Relaxed structures: Si2GeN4

A uniaxial stress strained Si2GeN4 along [100]. Positive strain is tensile. Indices refer to the conventional cell of the ordered crystal (P21/m). On the hexagonal axes of the simpler crystal in which Ge and Si aren't told apart, [100] is of the type <11-20>. The atoms and the rest of the lattice relaxed, so that the only stress is the imposed one.

Si2GeN4 (P21/m), -2% uniaxial strain along [100], relaxed in LDA (VASP):
{"group": "P2_1/m", "cell": {"a": 7.547, "b": 2.958, "c": 7.745, "beta": 118.92}, "sites": [["Ge", "2e", 0.2316, 0.25, 0.8306], ["N", "2e", 0.0406, 0.75, 0.343], ["N", "2e", 0.3002, 0.75, 0.9841], ["N", "2e", 0.3303, 0.25, 0.3037], ["N", "2e", 0.3384, 0.25, 0.6647], ["Si", "2e", 0.1783, 0.25, 0.4138], ["Si", "2e", 0.4034, 0.75, 0.2376]]}

Si2GeN4 (P21/m), -1% uniaxial strain along [100], relaxed in LDA (VASP):
{"group": "P2_1/m", "cell": {"a": 7.624, "b": 2.954, "c": 7.738, "beta": 119.28}, "sites": [["Ge", "2e", 0.2323, 0.25, 0.8296], ["N", "2e", 0.0402, 0.75, 0.3399], ["N", "2e", 0.3027, 0.75, 0.9839], ["N", "2e", 0.3315, 0.25, 0.3036], ["N", "2e", 0.3375, 0.25, 0.663], ["Si", "2e", 0.1781, 0.25, 0.4107], ["Si", "2e", 0.4055, 0.75, 0.2383]]}

Si2GeN4 (P21/m), +1% uniaxial strain along [100], relaxed in LDA (VASP):
{"group": "P2_1/m", "cell": {"a": 7.726, "b": 2.947, "c": 7.75, "beta": 119.66}, "sites": [["Ge", "2e", 0.406, 0.25, 0.2332], ["N", "2e", 0.0301, 0.25, 0.3334], ["N", "2e", 0.2947, 0.25, 0.9606], ["N", "2e", 0.3237, 0.75, 0.3069], ["N", "2e", 0.3238, 0.75, 0.6638], ["Si", "2e", 0.1697, 0.75, 0.4092], ["Si", "2e", 0.227, 0.75, 0.8222]]}

Si2GeN4 (P21/m), +2% uniaxial strain along [100], relaxed in LDA (VASP):
{"group": "P2_1/m", "cell": {"a": 7.721, "b": 2.944, "c": 7.742, "beta": 118.94}, "sites": [["Ge", "2e", 0.4075, 0.25, 0.2334], ["N", "2e", 0.0311, 0.25, 0.3341], ["N", "2e", 0.2923, 0.25, 0.9609], ["N", "2e", 0.3229, 0.75, 0.6643], ["N", "2e", 0.326, 0.75, 0.3087], ["Si", "2e", 0.1707, 0.75, 0.4108], ["Si", "2e", 0.2243, 0.75, 0.8224]]}

Si2GeN4 (P21/m), +2% uniaxial strain along [100], other dimensions held, relaxed in LDA (VASP):
{"group": "P2_1/m", "cell": {"a": 7.77, "b": 2.95, "c": 7.797, "beta": 119.39}, "sites": [["Ge", "2e", 0.4065, 0.25, 0.2323], ["N", "2e", 0.031, 0.25, 0.3339], ["N", "2e", 0.2934, 0.25, 0.9599], ["N", "2e", 0.3234, 0.75, 0.6637], ["N", "2e", 0.3246, 0.75, 0.307], ["Si", "2e", 0.171, 0.75, 0.4098], ["Si", "2e", 0.2252, 0.75, 0.8212]]}
